Relaxed structures: SrTa2O6

In SrTa2O6, one Sr atom in 4 was replaced by Hf or Bi. All runs used one cell of 36 atoms, in which the atoms and the lattice relaxed.

Hf substituting for Sr in SrTa2O6 (Pnma), 1 in 4, spin-polarized, relaxed in r2SCAN:
36
Lattice="-0.0358 0 -5.3639 0 -7.5911 0 -11.1739 0 -0.0717" pbc="T T T"
O -7.067 -5.693 -5.286
Sr -0.503 -5.693 -5.127
Ta -4.037 -3.792 -5.113
Ta -4.037 -0.003 -5.113
O -4.276 -5.693 -4.702
O -8.797 -3.365 -4.743
O -8.797 -0.431 -4.743
O -5.835 -3.31 -4.103
O -5.835 -0.486 -4.103
O -0.314 -3.535 -3.875
O -0.314 -0.26 -3.875
O -9.727 -5.693 -3.535
O -3.384 -3.26 -3.288
O -3.384 -0.535 -3.288
Ta -9.62 -7.561 -2.958
Ta -9.62 -3.826 -2.958
Sr -6.107 -5.693 -2.895
O -1.796 -5.693 -2.89
O -9.597 -1.898 -2.54
Ta -1.61 -3.762 -2.449
Hf -5.069 -1.898 -2.385
Ta -1.61 -0.033 -2.449
O -8.009 -7.226 -1.995
O -8.009 -4.161 -1.995
O -1.452 -1.898 -1.947
O -10.964 -7.297 -1.565
O -10.964 -4.09 -1.565
O -5.278 -7.466 -1.301
O -5.278 -3.92 -1.301
O -6.783 -1.898 -1.134
O -2.352 -7.24 -0.619
O -2.352 -4.146 -0.619
O -3.966 -1.898 -0.572
Ta -7.135 -3.738 -0.264
Sr -10.759 -1.898 -0.281
Ta -7.135 -0.057 -0.264

Hf substituting for Sr in SrTa2O6 (Pnma), 1 in 4, spin-polarized, relaxed in r2SCAN+D3(BJ)-ATM:
36
Lattice="-0.0338 0 -5.3511 0 -7.5774 0 -11.1535 0 -0.0675" pbc="T T T"
O -7.055 -5.683 -5.267
Sr -0.5 -5.683 -5.114
Ta -4.026 -3.785 -5.099
Ta -4.026 -0.003 -5.099
O -4.267 -5.683 -4.683
O -8.783 -3.355 -4.735
O -8.783 -0.434 -4.735
O -5.826 -3.3 -4.088
O -5.826 -0.489 -4.088
O -0.314 -3.526 -3.867
O -0.314 -0.263 -3.867
O -9.708 -5.683 -3.534
O -3.381 -3.251 -3.275
O -3.381 -0.538 -3.275
Ta -9.601 -7.547 -2.95
Sr -6.091 -5.683 -2.885
O -1.797 -5.683 -2.884
Ta -9.601 -3.819 -2.95
O -9.573 -1.894 -2.529
Ta -1.607 -3.756 -2.441
Hf -5.06 -1.894 -2.385
Ta -1.607 -0.033 -2.441
O -7.988 -7.208 -1.992
O -7.988 -4.158 -1.992
O -1.448 -1.894 -1.934
O -10.941 -7.28 -1.557
O -10.941 -4.086 -1.557
O -5.268 -7.45 -1.295
O -5.268 -3.916 -1.295
O -6.773 -1.894 -1.131
O -2.344 -7.223 -0.612
O -2.344 -4.143 -0.612
O -3.956 -1.894 -0.568
Ta -7.124 -3.731 -0.262
Sr -10.739 -1.894 -0.277
Ta -7.124 -0.058 -0.262

Bi substituting for Sr in SrTa2O6 (Pnma), 1 in 4, relaxed in r2SCAN:
36
Lattice="-0.0085 0 -5.5626 0 -7.6773 0 -11.1049 0 -0.017" pbc="T T T"
O -7.139 -5.758 -5.419
Ta -3.974 -7.645 -5.31
Sr -0.455 -5.758 -5.326
Ta -3.974 -3.871 -5.31
O -4.163 -5.758 -4.869
O -8.732 -3.45 -4.824
O -8.732 -0.388 -4.824
O -5.817 -3.561 -4.364
O -5.817 -0.278 -4.364
O -0.256 -3.588 -3.996
O -0.256 -0.25 -3.996
O -3.204 -3.455 -3.561
O -3.204 -0.383 -3.561
O -9.642 -5.758 -3.537
Ta -9.545 -7.654 -3.004
Sr -6.021 -5.758 -3.002
O -1.653 -5.758 -2.963
Ta -9.545 -3.862 -3.004
O -9.49 -1.919 -2.609
Ta -1.566 -3.818 -2.548
Ta -1.566 -0.021 -2.548
Bi -5.137 -1.919 -2.321
O -1.456 -1.919 -2.062
O -7.922 -7.319 -2.018
O -7.922 -4.197 -2.018
O -10.853 -7.411 -1.572
O -10.853 -4.106 -1.572
O -5.281 -7.475 -1.283
O -5.281 -4.041 -1.283
O -6.904 -1.919 -0.857
O -2.362 -7.325 -0.747
O -2.362 -4.191 -0.747
O -3.966 -1.919 -0.336
Ta -7.147 -3.828 -0.224
Sr -10.694 -1.919 -0.234
Ta -7.147 -0.011 -0.224

Bi substituting for Sr in SrTa2O6 (Pnma), 1 in 4, relaxed in PBEsol:
36
Lattice="-0.0095 0 -5.5166 0 -7.6533 0 -11.0854 0 -0.0188" pbc="T T T"
O -7.115 -5.74 -5.363
Ta -3.974 -7.626 -5.265
Sr -0.462 -5.74 -5.271
Ta -3.974 -3.854 -5.265
O -4.167 -5.74 -4.808
O -8.72 -3.43 -4.797
O -8.72 -0.396 -4.797
O -5.806 -3.524 -4.304
O -5.806 -0.303 -4.304
O -0.259 -3.568 -3.975
O -0.259 -0.259 -3.975
O -9.64 -5.74 -3.525
O -3.223 -3.424 -3.499
O -3.223 -0.402 -3.499
Ta -9.535 -7.631 -2.993
Sr -6.018 -5.74 -2.987
O -1.659 -5.74 -2.956
Ta -9.535 -3.849 -2.993
O -9.476 -1.913 -2.578
Ta -1.562 -3.807 -2.519
Ta -1.562 -0.02 -2.519
Bi -5.093 -1.913 -2.374
O -7.907 -7.283 -2.014
O -7.907 -4.197 -2.014
O -1.446 -1.913 -2.03
O -10.84 -7.379 -1.552
O -10.84 -4.101 -1.552
O -5.271 -7.439 -1.275
O -5.271 -4.041 -1.275
O -6.887 -1.913 -0.866
O -2.35 -7.287 -0.723
O -2.35 -4.193 -0.723
O -3.939 -1.913 -0.328
Ta -7.124 -3.809 -0.237
Sr -10.664 -1.913 -0.247
Ta -7.124 -0.017 -0.237

Bi substituting for Sr in SrTa2O6 (Pnma), 1 in 4, relaxed in r2SCAN+D3(BJ)-ATM:
36
Lattice="-0.0088 0 -5.5426 0 -7.6593 0 -11.0762 0 -0.0175" pbc="T T T"
O -7.121 -5.744 -5.394
Ta -3.963 -7.63 -5.289
Sr -0.452 -5.744 -5.305
Ta -3.963 -3.859 -5.289
O -4.154 -5.744 -4.84
O -8.715 -3.435 -4.816
O -8.715 -0.395 -4.816
O -5.805 -3.54 -4.341
O -5.805 -0.29 -4.341
O -0.26 -3.575 -3.984
O -0.26 -0.255 -3.984
O -9.62 -5.744 -3.538
O -3.211 -3.437 -3.53
O -3.211 -0.393 -3.53
Ta -9.52 -7.636 -2.999
Sr -6.001 -5.744 -2.992
O -1.66 -5.744 -2.96
Ta -9.52 -3.853 -2.999
O -9.461 -1.915 -2.594
Ta -1.565 -3.809 -2.534
Ta -1.565 -0.02 -2.534
Bi -5.112 -1.915 -2.342
O -7.896 -7.294 -2.02
O -7.896 -4.195 -2.02
O -1.453 -1.915 -2.044
O -10.824 -7.388 -1.565
O -10.824 -4.101 -1.565
O -5.264 -7.453 -1.278
O -5.264 -4.036 -1.278
O -6.886 -1.915 -0.865
O -2.347 -7.301 -0.731
O -2.347 -4.188 -0.731
O -3.944 -1.915 -0.335
Ta -7.128 -3.816 -0.229
Sr -10.669 -1.915 -0.235
Ta -7.128 -0.014 -0.229
